Relaxed structures: Ag2CdSnSe4

In Ag2CdSnSe4, every Cd atom was replaced by Ca, Mn or Hg. Each began in the structure of Ag2CdSnSe4, and the atoms and the lattice relaxed within its symmetry.

Ag2CdSnSe4 (I-42m), relaxed in optB86b-vdW (VASP):
{"group": "I-42m", "cell": {"a": 6.032, "c": 12.344}, "sites": [["Ag", "4d", 0, 0.5, 0.25], ["Cd", "2a", 0, 0, 0], ["Se", "8i", 0.2432, 0.2432, 0.626], ["Sn", "2b", 0, 0, 0.5]]}

Ag2CdSnSe4 (I-42m), relaxed in MS1 (VASP):
{"group": "I-42m", "cell": {"a": 6.03, "c": 12.385}, "sites": [["Ag", "4d", 0, 0.5, 0.25], ["Cd", "2a", 0, 0, 0], ["Se", "8i", 0.242, 0.242, 0.6251], ["Sn", "2b", 0, 0, 0.5]]}

Ag2CdSnSe4 (I-42m), relaxed in r2SCAN+rVV10 (our DFT code):
{"group": "I-42m", "cell": {"a": 5.973, "c": 12.351}, "sites": [["Ag", "4d", 0, 0.5, 0.25], ["Cd", "2a", 0, 0, 0], ["Se", "8i", 0.2422, 0.2422, 0.6241], ["Sn", "2b", 0, 0, 0.5]]}

Ag2CdSnSe4 (I-42m), relaxed in rev-vdW-DF2 (CP2K):
{"group": "I-42m", "cell": {"a": 6.085, "c": 12.464}, "sites": [["Ag", "4d", 0, 0.5, 0.25], ["Cd", "2a", 0, 0, 0], ["Se", "8i", 0.2439, 0.2439, 0.3739], ["Sn", "2b", 0, 0, 0.5]]}

Ag2CaSnSe4 (I-42m), relaxed in r2SCAN+rVV10 (our DFT code):
{"group": "I-42m", "cell": {"a": 6.434, "c": 11.098}, "sites": [["Ag", "4d", 0, 0.5, 0.25], ["Ca", "2a", 0, 0, 0], ["Se", "8i", 0.2283, 0.2283, 0.3686], ["Sn", "2b", 0, 0, 0.5]]}

Ag2CaSnSe4 (I-42m), relaxed in HISS (our DFT code):
{"group": "I-42m", "cell": {"a": 6.387, "c": 11.513}, "sites": [["Ag", "4d", 0, 0.5, 0.25], ["Ca", "2a", 0, 0, 0], ["Se", "8i", 0.226, 0.226, 0.6279], ["Sn", "2b", 0, 0, 0.5]]}

Ag2MnSnSe4 (I-42m), spin-polarized, relaxed in PBEsol (our DFT code):
{"group": "I-42m", "cell": {"a": 5.844, "c": 12.134}, "sites": [["Ag", "4d", 0, 0.5, 0.25], ["Mn", "2a", 0, 0, 0], ["Se", "8i", 0.2419, 0.2419, 0.8787], ["Sn", "2b", 0, 0, 0.5]]}

Ag2MnSnSe4 (I-42m), spin-polarized, relaxed in r2SCAN+rVV10 (our DFT code):
{"group": "I-42m", "cell": {"a": 5.862, "c": 12.377}, "sites": [["Ag", "4d", 0, 0.5, 0.25], ["Mn", "2a", 0, 0, 0], ["Se", "8i", 0.2485, 0.2485, 0.1199], ["Sn", "2b", 0, 0, 0.5]]}

Ag2MnSnSe4 (I-42m), spin-polarized, relaxed in HSE06 (our DFT code):
{"group": "I-42m", "cell": {"a": 5.934, "c": 12.481}, "sites": [["Ag", "4d", 0, 0.5, 0.25], ["Mn", "2a", 0, 0, 0], ["Se", "8i", 0.2476, 0.2476, 0.3811], ["Sn", "2b", 0, 0, 0.5]]}

Ag2MnSnSe4 (I-42m), spin-polarized, relaxed in HISS (our DFT code):
{"group": "I-42m", "cell": {"a": 5.918, "c": 12.451}, "sites": [["Ag", "4d", 0, 0.5, 0.25], ["Mn", "2a", 0, 0, 0], ["Se", "8i", 0.2457, 0.2457, 0.3815], ["Sn", "2b", 0, 0, 0.5]]}

Ag2HgSnSe4 (I-42m), relaxed in optB86b-vdW (VASP):
{"group": "I-42m", "cell": {"a": 6.074, "c": 12.263}, "sites": [["Ag", "4d", 0, 0.5, 0.25], ["Hg", "2a", 0, 0, 0], ["Se", "8i", 0.2413, 0.2413, 0.3726], ["Sn", "2b", 0, 0, 0.5]]}

Ag2HgSnSe4 (I-42m), relaxed in MS1 (VASP):
{"group": "I-42m", "cell": {"a": 6.04, "c": 12.363}, "sites": [["Ag", "4d", 0, 0.5, 0.25], ["Hg", "2a", 0, 0, 0], ["Se", "8i", 0.2419, 0.2419, 0.3743], ["Sn", "2b", 0, 0, 0.5]]}

Ag2HgSnSe4 (I-42m), relaxed in r2SCAN+rVV10 (our DFT code):
{"group": "I-42m", "cell": {"a": 5.998, "c": 12.305}, "sites": [["Ag", "4d", 0, 0.5, 0.25], ["Hg", "2a", 0, 0, 0], ["Se", "8i", 0.2409, 0.2409, 0.6253], ["Sn", "2b", 0, 0, 0.5]]}

Ag2HgSnSe4 (I-42m), relaxed in HISS (our DFT code):
{"group": "I-42m", "cell": {"a": 5.983, "c": 12.486}, "sites": [["Ag", "4d", 0, 0.5, 0.25], ["Hg", "2a", 0, 0, 0], ["Se", "8i", 0.2398, 0.2398, 0.6215], ["Sn", "2b", 0, 0, 0.5]]}

Ag2HgSnSe4 (I-42m), relaxed in rev-vdW-DF2 (CP2K):
{"group": "I-42m", "cell": {"a": 6.133, "c": 12.368}, "sites": [["Ag", "4d", 0, 0.5, 0.25], ["Hg", "2a", 0, 0, 0], ["Se", "8i", 0.2418, 0.2418, 0.6276], ["Sn", "2b", 0, 0, 0.5]]}

Ag2MnSnSe4 (I-42m), held on the lattice of Ag2CdSnSe4, spin-polarized, relaxed in r2SCAN (our DFT code):
{"group": "I-42m", "cell": {"a": 6.008, "c": 12.425}, "sites": [["Ag", "4d", 0, 0.5, 0.25], ["Mn", "2a", 0, 0, 0], ["Se", "8i", 0.2495, 0.2495, 0.6191], ["Sn", "2b", 0, 0, 0.5]]}

Ag2MnSnSe4 (I-42m), held on the lattice of Ag2CdSnSe4, spin-polarized, relaxed in PBEsol (our DFT code):
{"group": "I-42m", "cell": {"a": 5.98, "c": 12.167}, "sites": [["Ag", "4d", 0, 0.5, 0.25], ["Mn", "2a", 0, 0, 0], ["Se", "8i", 0.2444, 0.2444, 0.1211], ["Sn", "2b", 0, 0, 0.5]]}

Ag2MnSnSe4 (I-42m), held on the lattice of Ag2CdSnSe4, spin-polarized, relaxed in r2SCAN+rVV10 (our DFT code):
{"group": "I-42m", "cell": {"a": 5.972, "c": 12.353}, "sites": [["Ag", "4d", 0, 0.5, 0.25], ["Mn", "2a", 0, 0, 0], ["Se", "8i", 0.2499, 0.2499, 0.1197], ["Sn", "2b", 0, 0, 0.5]]}

Ag2MnSnSe4 (I-42m), held on the lattice of Ag2CdSnSe4, spin-polarized, relaxed in HSE06 (our DFT code):
{"group": "I-42m", "cell": {"a": 6.019, "c": 12.484}, "sites": [["Ag", "4d", 0, 0.5, 0.25], ["Mn", "2a", 0, 0, 0], ["Se", "8i", 0.2465, 0.2465, 0.3814], ["Sn", "2b", 0, 0, 0.5]]}

Ag2MnSnSe4 (I-42m), held on the lattice of Ag2CdSnSe4, spin-polarized, relaxed in HISS (our DFT code):
{"group": "I-42m", "cell": {"a": 5.981, "c": 12.466}, "sites": [["Ag", "4d", 0, 0.5, 0.25], ["Mn", "2a", 0, 0, 0], ["Se", "8i", 0.2448, 0.2448, 0.6181], ["Sn", "2b", 0, 0, 0.5]]}
